Relaxed structures: CdHgZn2Te4

One point defect at a time was put into CdHgZn2Te4: Zn vacancy; Zn-on-Cd antisite. The perfect cell has 32 atoms. Its lattice was held, and the atoms relaxed.

CdHgZn2Te4 (Pmm2), relaxed in LDA (SIESTA):
{"group": "Pmm2", "cell": {"a": 4.424, "b": 8.817, "c": 6.265}, "sites": [["Cd", "1a", 0, 0, 0.9986], ["Hg", "1b", 0, 0.5, 0.0026], ["Te", "1c", 0.5, 0, 0.266], ["Te", "1d", 0.5, 0.5, 0.2715], ["Te", "2g", 0, 0.25, 0.7303], ["Zn", "2h", 0.5, 0.2479, 0.5003]]}

A neutral Zn vacancy in CdHgZn2Te4 (Pmm2), 32-atom cell, relaxed in r2SCAN (our DFT code):
31
Lattice="0 8.9264 -6.3768 0 -8.9264 -6.3768 -8.9429 0 -6.3768" pbc="T T T"
Zn -6.713 -2.227 -15.941
Te -6.709 0.016 -14.474
Cd -4.398 -0.016 -12.817
Hg -4.504 -4.582 -12.682
Cd -8.924 0.074 -12.702
Hg -8.911 4.345 -12.682
Te -4.454 2.238 -11.069
Te -0.018 2.238 -11.069
Te -4.462 -2.233 -11.035
Te -0.01 -2.233 -11.035
Te -4.459 6.7 -11.024
Te -4.387 -6.703 -10.9
Zn -6.694 -6.688 -9.633
Zn -6.701 -2.227 -9.565
Zn -6.72 2.238 -9.633
Zn -2.236 2.239 -9.569
Zn -2.236 -2.241 -9.51
Zn -2.236 6.714 -9.49
Te -2.236 -4.558 -8.244
Te -6.702 -4.469 -8.101
Te -6.705 0.016 -8.097
Te -2.236 0.019 -8.062
Te -2.236 4.447 -8.058
Te -6.712 4.457 -8.101
Hg -4.36 -4.425 -6.446
Hg -0.112 -4.425 -6.446
Cd -4.49 0.074 -6.325
Te -0.012 -2.227 -4.647
Te -0.084 2.223 -4.524
Te -2.236 0.074 -1.825
Cd -0.074 -0.016 -0.063

A neutral Zn vacancy in CdHgZn2Te4 (Pmm2), 32-atom cell, relaxed in PBEsol (our DFT code):
31
Lattice="0 8.8578 -6.3047 0 -8.8578 -6.3047 -8.8742 0 -6.3047" pbc="T T T"
Zn -6.659 -2.21 -15.761
Te -6.656 0.018 -14.302
Cd -4.351 -0.013 -12.678
Hg -4.46 -4.547 -12.534
Cd -8.86 0.086 -12.549
Hg -8.852 4.311 -12.534
Te -4.424 -2.215 -10.914
Te -0.013 -2.215 -10.914
Te -4.428 2.218 -10.944
Te -0.009 2.218 -10.944
Te -4.421 6.647 -10.91
Te -4.302 -6.648 -10.746
Zn -6.624 -6.64 -9.524
Zn -6.653 -2.21 -9.457
Zn -6.688 2.218 -9.524
Zn -2.219 2.22 -9.46
Zn -2.219 -2.242 -9.399
Zn -2.219 6.682 -9.387
Te -2.219 -4.57 -8.177
Te -6.654 -4.44 -8.004
Te -6.655 0.018 -7.997
Te -2.219 0.012 -7.967
Te -6.657 4.418 -8.004
Te -2.219 4.422 -7.969
Hg -4.326 -4.403 -6.38
Hg -0.111 -4.403 -6.38
Cd -0.086 8.845 -6.373
Cd -4.452 0.086 -6.244
Te -0.016 -2.211 -4.605
Te -0.135 2.21 -4.441
Te -2.219 0.128 -1.841

A neutral Zn vacancy in CdHgZn2Te4 (Pmm2), 32-atom cell, relaxed in LDA (SIESTA):
31
Lattice="0 8.8172 -6.2649 0 -8.8172 -6.2649 -8.8473 0 -6.2649" pbc="T T T"
Te -8.843 2.206 -17.142
Zn -6.634 -2.187 -15.665
Te -6.636 0.021 -14.19
Cd -4.326 -0.011 -12.601
Cd -8.835 0.096 -12.455
Hg -8.835 4.283 -12.46
Te -4.409 -2.21 -10.857
Te -0.015 -2.21 -10.857
Te -4.428 2.206 -10.878
Te -4.402 6.609 -10.856
Te -4.223 -6.617 -10.656
Zn -6.57 -6.622 -9.472
Zn -6.701 2.195 -9.472
Zn -6.637 -2.187 -9.4
Zn -2.212 2.193 -9.399
Zn -2.212 -2.248 -9.334
Zn -2.212 6.701 -9.323
Te -2.212 -4.604 -8.146
Te -6.637 -4.423 -7.944
Te -6.635 0.021 -7.925
Te -2.212 -0.002 -7.899
Te -6.634 4.394 -7.944
Te -2.212 4.415 -7.922
Hg -4.311 -4.396 -6.354
Hg -0.113 -4.396 -6.354
Cd -0.098 8.807 -6.336
Cd -4.436 0.096 -6.19
Hg -4.436 4.283 -6.195
Te -0.021 -2.208 -4.591
Te -0.201 2.2 -4.391
Te -2.212 0.206 -1.846

A neutral Zn-on-Cd antisite in CdHgZn2Te4 (Pmm2), 32-atom cell, relaxed in r2SCAN (our DFT code):
{"group": "Fmm2", "cell": {"a": 17.853, "b": 17.886, "c": 12.754}, "sites": [["Cd", "4a", 0, 0, 0.4996], ["Cd", "8c", 0, 0.2484, 0.9995], ["Hg", "8b", 0.25, 0.25, 0.4998], ["Hg", "8d", 0.2482, 0, 0.0007], ["Te", "8c", 0, 0.1188, 0.8722], ["Te", "8c", 0, 0.1258, 0.3651], ["Te", "8d", 0.1184, 0, 0.1284], ["Te", "8d", 0.1254, 0, 0.6354], ["Te", "16e", 0.1243, 0.2488, 0.6366], ["Te", "16e", 0.2488, 0.1245, 0.3633], ["Zn", "4a", 0, 0, 0.9995], ["Zn", "16e", 0.1237, 0.1243, 0.2471], ["Zn", "16e", 0.1243, 0.1237, 0.7527]]}

A neutral Zn-on-Cd antisite in CdHgZn2Te4 (Pmm2), 32-atom cell, relaxed in PBEsol (our DFT code):
{"group": "Fmm2", "cell": {"a": 17.716, "b": 17.748, "c": 12.609}, "sites": [["Cd", "4a", 0, 0, 0.4997], ["Cd", "8c", 0, 0.2484, 0.9995], ["Hg", "8b", 0.25, 0.25, 0.4998], ["Hg", "8d", 0.2482, 0, 0.0005], ["Te", "8c", 0, 0.1189, 0.8722], ["Te", "8c", 0, 0.1257, 0.3653], ["Te", "8d", 0.1185, 0, 0.1284], ["Te", "8d", 0.1254, 0, 0.6352], ["Te", "16e", 0.1243, 0.2489, 0.6364], ["Te", "16e", 0.2489, 0.1246, 0.3634], ["Zn", "4a", 0, 0, 0.9997], ["Zn", "16e", 0.1238, 0.1242, 0.2473], ["Zn", "16e", 0.1241, 0.1238, 0.7526]]}

A neutral Zn-on-Cd antisite in CdHgZn2Te4 (Pmm2), 32-atom cell, relaxed in LDA (SIESTA):
{"group": "Fmm2", "cell": {"a": 17.634, "b": 17.695, "c": 12.53}, "sites": [["Cd", "4a", 0, 0, 0.5006], ["Cd", "8c", 0, 0.2483, 0.0002], ["Hg", "8b", 0.25, 0.25, 0.4986], ["Hg", "8d", 0.2485, 0, 0.9993], ["Te", "8c", 0, 0.1191, 0.8733], ["Te", "8c", 0, 0.1258, 0.3672], ["Te", "8d", 0.1193, 0, 0.1285], ["Te", "8d", 0.1257, 0, 0.6346], ["Te", "16e", 0.1247, 0.2491, 0.6356], ["Te", "16e", 0.2492, 0.1247, 0.3635], ["Zn", "4a", 0, 0, 0.0012], ["Zn", "16e", 0.1231, 0.1241, 0.752], ["Zn", "16e", 0.1231, 0.1242, 0.2476]]}
